Relaxed structures: Mo4SSe7

Biaxial strain was applied to Mo4SSe7 in the (100) plane. Positive strain is tensile. Indices refer to the conventional cell of the ordered crystal (Cm). On the hexagonal axes of the simpler crystal in which S and Se aren't told apart, (100) is of the type {0001}. The atoms and the rest of the lattice relaxed, so that the only stress is the imposed one.

Mo4SSe7 (Cm), relaxed in PBE+D3(BJ) (VASP):
{"group": "Cm", "cell": {"a": 25.947, "b": 3.261, "c": 5.647, "beta": 102.56}, "sites": [["Mo", "2a", 0.1233, 0.5, 0.9534], ["Mo", "2a", 0.1234, 0, 0.4602], ["Mo", "2a", 0.3753, 0.5, 0.5422], ["Mo", "2a", 0.3755, 0, 0.0418], ["S", "2a", 0.0635, 0, 0.7304], ["Se", "2a", 0.0571, 0.5, 0.2238], ["Se", "2a", 0.1894, 0.5, 0.3556], ["Se", "2a", 0.1907, 0, 0.858], ["Se", "2a", 0.309, 0, 0.6423], ["Se", "2a", 0.3091, 0.5, 0.1423], ["Se", "2a", 0.4418, 0.5, 0.2757], ["Se", "2a", 0.442, 0, 0.7743]]}

Mo4SSe7 (Cm), +0.8% biaxial strain in the (100) plane, relaxed in PBE+D3(BJ) (VASP):
{"group": "Cm", "cell": {"a": 25.878, "b": 3.288, "c": 5.692, "beta": 102.7}, "sites": [["Mo", "2a", 0.1233, 0.5, 0.9532], ["Mo", "2a", 0.1234, 0, 0.4604], ["Mo", "2a", 0.3753, 0.5, 0.5422], ["Mo", "2a", 0.3755, 0, 0.0418], ["S", "2a", 0.0636, 0, 0.7305], ["Se", "2a", 0.0573, 0.5, 0.224], ["Se", "2a", 0.1892, 0.5, 0.3554], ["Se", "2a", 0.1906, 0, 0.8579], ["Se", "2a", 0.3091, 0, 0.6425], ["Se", "2a", 0.3093, 0.5, 0.1424], ["Se", "2a", 0.4416, 0.5, 0.2756], ["Se", "2a", 0.4418, 0, 0.7742]]}

Mo4SSe7 (Cm), +1.6% biaxial strain in the (100) plane, relaxed in PBE+D3(BJ) (VASP):
{"group": "Cm", "cell": {"a": 25.809, "b": 3.314, "c": 5.737, "beta": 102.83}, "sites": [["Mo", "2a", 0.1233, 0.5, 0.9529], ["Mo", "2a", 0.1234, 0, 0.4606], ["Mo", "2a", 0.3753, 0.5, 0.5422], ["Mo", "2a", 0.3755, 0, 0.0418], ["S", "2a", 0.0638, 0, 0.7305], ["Se", "2a", 0.0574, 0.5, 0.2241], ["Se", "2a", 0.189, 0.5, 0.3551], ["Se", "2a", 0.1905, 0, 0.8578], ["Se", "2a", 0.3093, 0, 0.6427], ["Se", "2a", 0.3094, 0.5, 0.1426], ["Se", "2a", 0.4415, 0.5, 0.2754], ["Se", "2a", 0.4416, 0, 0.7741]]}

Mo4SSe7 (Cm), +2.4% biaxial strain in the (100) plane, relaxed in PBE+D3(BJ) (VASP):
{"group": "Cm", "cell": {"a": 25.744, "b": 3.34, "c": 5.782, "beta": 102.97}, "sites": [["Mo", "2a", 0.1245, 0.5, 0.9582], ["Mo", "2a", 0.1247, 0, 0.4578], ["Mo", "2a", 0.3766, 0.5, 0.5391], ["Mo", "2a", 0.3767, 0, 0.0473], ["S", "2a", 0.4361, 0.5, 0.2694], ["Se", "2a", 0.0585, 0.5, 0.2261], ["Se", "2a", 0.0587, 0, 0.7247], ["Se", "2a", 0.1904, 0, 0.8572], ["Se", "2a", 0.1906, 0.5, 0.3572], ["Se", "2a", 0.3096, 0.5, 0.1423], ["Se", "2a", 0.3111, 0, 0.6451], ["Se", "2a", 0.4424, 0, 0.7757]]}

Mo4SSe7 (Cm), +2.4% biaxial strain in the (100) plane, other dimensions held, relaxed in PBE+D3(BJ) (VASP):
{"group": "Cm", "cell": {"a": 25.977, "b": 3.34, "c": 5.782, "beta": 102.85}, "sites": [["Mo", "2a", 0.1246, 0.5, 0.9582], ["Mo", "2a", 0.1247, 0, 0.4578], ["Mo", "2a", 0.3766, 0.5, 0.5392], ["Mo", "2a", 0.3766, 0, 0.0472], ["S", "2a", 0.4355, 0.5, 0.2687], ["Se", "2a", 0.0591, 0.5, 0.2266], ["Se", "2a", 0.0593, 0, 0.7254], ["Se", "2a", 0.1899, 0, 0.8567], ["Se", "2a", 0.19, 0.5, 0.3566], ["Se", "2a", 0.3102, 0.5, 0.1428], ["Se", "2a", 0.3117, 0, 0.6455], ["Se", "2a", 0.4419, 0, 0.7752]]}
